Relaxed structures: TaP

A uniaxial stress strained TaP along [001]. Positive strain is tensile. The atoms and the rest of the lattice relaxed, so that the only stress is the imposed one.

TaP (I41md), relaxed in vdW-DF2 (VASP):
{"group": "I4_1md", "cell": {"a": 3.398, "c": 11.756}, "sites": [["P", "4a", 0, 0, 0.3334], ["Ta", "4a", 0, 0, 0.7498]]}

TaP (I41md), -1.2% uniaxial strain along [001], relaxed in r2SCAN (our DFT code):
{"group": "I4_1md", "cell": {"a": 3.332, "c": 11.271}, "sites": [["P", "4a", 0, 0, 0.3329], ["Ta", "4a", 0, 0, 0.7503]]}

TaP (I41md), -1.2% uniaxial strain along [001], relaxed in PBEsol (VASP):
{"group": "I4_1md", "cell": {"a": 3.321, "c": 11.153}, "sites": [["P", "4a", 0, 0, 0.3326], ["Ta", "4a", 0, 0, 0.7506]]}

TaP (I41md), -1.2% uniaxial strain along [001], relaxed in vdW-DF2 (VASP):
{"group": "I4_1md", "cell": {"a": 3.409, "c": 11.614}, "sites": [["P", "4a", 0, 0, 0.3331], ["Ta", "4a", 0, 0, 0.7501]]}

TaP (I41md), -1.2% uniaxial strain along [001], relaxed in revTPSS (VASP):
{"group": "I4_1md", "cell": {"a": 3.329, "c": 11.146}, "sites": [["P", "4a", 0, 0, 0.3325], ["Ta", "4a", 0, 0, 0.7507]]}

TaP (I41md), -1.2% uniaxial strain along [001], relaxed in HISS+SOC (our DFT code):
{"group": "I4_1md", "cell": {"a": 3.312, "c": 11.195}, "sites": [["P", "4a", 0, 0, 0.3329], ["Ta", "4a", 0, 0, 0.7503]]}

TaP (I41md), -2.4% uniaxial strain along [001], relaxed in r2SCAN (our DFT code):
{"group": "I4_1md", "cell": {"a": 3.343, "c": 11.134}, "sites": [["P", "4a", 0, 0, 0.3326], ["Ta", "4a", 0, 0, 0.7506]]}

TaP (I41md), -2.4% uniaxial strain along [001], relaxed in PBEsol (VASP):
{"group": "I4_1md", "cell": {"a": 3.332, "c": 11.017}, "sites": [["P", "4a", 0, 0, 0.3322], ["Ta", "4a", 0, 0, 0.751]]}

TaP (I41md), -2.4% uniaxial strain along [001], relaxed in vdW-DF2 (VASP):
{"group": "I4_1md", "cell": {"a": 3.42, "c": 11.473}, "sites": [["P", "4a", 0, 0, 0.3328], ["Ta", "4a", 0, 0, 0.7504]]}

TaP (I41md), -2.4% uniaxial strain along [001], relaxed in revTPSS (VASP):
{"group": "I4_1md", "cell": {"a": 3.339, "c": 11.01}, "sites": [["P", "4a", 0, 0, 0.3321], ["Ta", "4a", 0, 0, 0.7511]]}

TaP (I41md), -2.4% uniaxial strain along [001], relaxed in HISS+SOC (our DFT code):
{"group": "I4_1md", "cell": {"a": 3.323, "c": 11.059}, "sites": [["P", "4a", 0, 0, 0.3326], ["Ta", "4a", 0, 0, 0.7506]]}

TaP (I41md), -3.6% uniaxial strain along [001], relaxed in r2SCAN (our DFT code):
{"group": "I4_1md", "cell": {"a": 3.353, "c": 10.998}, "sites": [["P", "4a", 0, 0, 0.3322], ["Ta", "4a", 0, 0, 0.751]]}

TaP (I41md), -3.6% uniaxial strain along [001], relaxed in PBEsol (VASP):
{"group": "I4_1md", "cell": {"a": 3.342, "c": 10.882}, "sites": [["P", "4a", 0, 0, 0.3317], ["Ta", "4a", 0, 0, 0.7515]]}

TaP (I41md), -3.6% uniaxial strain along [001], relaxed in vdW-DF2 (VASP):
{"group": "I4_1md", "cell": {"a": 3.432, "c": 11.332}, "sites": [["P", "4a", 0, 0, 0.3325], ["Ta", "4a", 0, 0, 0.7507]]}

TaP (I41md), -3.6% uniaxial strain along [001], relaxed in LDA (GPAW):
{"group": "I4_1md", "cell": {"a": 3.322, "c": 10.816}, "sites": [["P", "4a", 0, 0, 0.3317], ["Ta", "4a", 0, 0, 0.7515]]}

TaP (I41md), -3.6% uniaxial strain along [001], relaxed in revTPSS (VASP):
{"group": "I4_1md", "cell": {"a": 3.35, "c": 10.875}, "sites": [["P", "4a", 0, 0, 0.3316], ["Ta", "4a", 0, 0, 0.7516]]}

TaP (I41md), -3.6% uniaxial strain along [001], relaxed in HISS+SOC (our DFT code):
{"group": "I4_1md", "cell": {"a": 3.333, "c": 10.923}, "sites": [["P", "4a", 0, 0, 0.3323], ["Ta", "4a", 0, 0, 0.7509]]}

TaP (I41md), -3.6% uniaxial strain along [001], relaxed in optB88-vdW (CP2K):
{"group": "I4_1md", "cell": {"a": 3.372, "c": 11.061}, "sites": [["P", "4a", 0, 0, 0.3322], ["Ta", "4a", 0, 0, 0.751]]}

TaP (I41md), -3.6% uniaxial strain along [001], other dimensions held, relaxed in r2SCAN (our DFT code):
{"group": "I4_1md", "cell": {"a": 3.322, "c": 10.998}, "sites": [["P", "4a", 0, 0, 0.3323], ["Ta", "4a", 0, 0, 0.7509]]}

TaP (I41md), -3.6% uniaxial strain along [001], other dimensions held, relaxed in PBEsol (VASP):
{"group": "I4_1md", "cell": {"a": 3.311, "c": 10.882}, "sites": [["P", "4a", 0, 0, 0.3319], ["Ta", "4a", 0, 0, 0.7513]]}

TaP (I41md), -3.6% uniaxial strain along [001], other dimensions held, relaxed in vdW-DF2 (VASP):
{"group": "I4_1md", "cell": {"a": 3.398, "c": 11.332}, "sites": [["P", "4a", 0, 0, 0.3326], ["Ta", "4a", 0, 0, 0.7506]]}

TaP (I41md), -3.6% uniaxial strain along [001], other dimensions held, relaxed in revTPSS (VASP):
{"group": "I4_1md", "cell": {"a": 3.318, "c": 10.875}, "sites": [["P", "4a", 0, 0, 0.3318], ["Ta", "4a", 0, 0, 0.7514]]}

TaP (I41md), -3.6% uniaxial strain along [001], other dimensions held, relaxed in HISS+SOC (our DFT code):
{"group": "I4_1md", "cell": {"a": 3.302, "c": 10.923}, "sites": [["P", "4a", 0, 0, 0.3324], ["Ta", "4a", 0, 0, 0.7508]]}
